SrCaLaFe3O9 (P3m1)

This crystal was derived from Sr2LaFe3O9 (P-3m1) by replacing 50% of the Sr by Ca in an ordered pattern.

Method
VASP relaxed the cell in r2SCAN, with PBE PAW potentials (O, Ca_sv, Fe, Sr_sv, La), a 520 eV cutoff, Gaussian smearing of 0.1 eV. That geometry also served for the hybrid HSE06 (VASP).

Computing times, on virtual CPUs of a shared Intel Xeon server
Method | k-points | One run
r2SCAN (VASP) | 7×7×5 | not given
r2SCAN (GPAW) | 7×7×5 | 13 min on 8 CPUs
SCAN (VASP) | 7×7×5 | not given
HSE06 (VASP) | 4×4×3 | not given
PBEsol+DMFT (w2dynamics) | 8×8×6 | not given
One run is the wall time to compute the 15-atom cell from scratch, at fixed geometry with those k-points, plus any analysis of its bands, orbitals and charges, which differs between methods. DMFT's k-points and times are for primitive cells, which can have fewer atoms, and one run covers its bands and all the iterations of its loop.

A machine-learned potential finds that this structure, once disturbed, distorts and gains at least 13 meV per atom. r2SCAN tends to overstate a metal's moments. The density of states is a broadened average over interpolated bands, and can be 20% or more from the value at the Fermi level itself. Bulk SrCaLaFe3O9 was computed with parallel spins. At its relaxed geometry under PBEsol, the lower of two antiparallel starts ends about 245 meV per magnetic atom higher, and no other order was tried. That test may not hold for r2SCAN, which finds much larger moments.

Structure
data_SrCaLaFe3O9
_symmetry_space_group_name_H-M 'P3m1'
_symmetry_Int_Tables_number 156
_cell_length_a 5.414
_cell_length_b 5.414
_cell_length_c 6.628
_cell_angle_alpha 90
_cell_angle_beta 90
_cell_angle_gamma 120
loop_
_atom_site_label
_atom_site_fract_x
_atom_site_fract_y
_atom_site_fract_z
O1 0.0026 0.5013 0.0033
O2 0.1654 0.3308 0.6692
O3 0.3283 0.1642 0.3283
Fe1 0 0 0.5001
Fe2 0.3333 0.6667 0.8309
Fe3 0.6667 0.3333 0.1692
Ca1 0.3333 0.6667 0.3329
Sr1 0.6667 0.3333 0.6616
La1 0 0 0.003

Properties
Property | Method and value
Formation energy (eV/atom) | r2SCAN gives −2.459
Spin moment per atom (μB) | r2SCAN gives 0.79, HSE06 gives 0.87
Volume per atom (Å³) | r2SCAN gives 11.22
Density of states within 0.4 eV of E_F (states/eV per atom) | r2SCAN gives 0.23

It has no band gap in r2SCAN, and the states at the Fermi level are mainly Fe d. Dynamical mean-field theory (PBEsol+DMFT in w2dynamics; U = 7.2 eV and J = 0.82 eV on Fe d; a static U of 8 eV on O p; no 4f states) describes the paramagnet at 600 K. Such results depend on U and J, and some true Mott insulators stay metals. The paramagnet is a bad metal, in which d electrons of Fe scatter too strongly to form quasiparticles, so it has no mass enhancement. It has unscreened d moments of up to 4.0 μB.

Stability
At 0 K, the machine-learned potential SevenNet-l3i5 finds it unstable, with imaginary vibration at the zone centre (down to 139i cm⁻¹).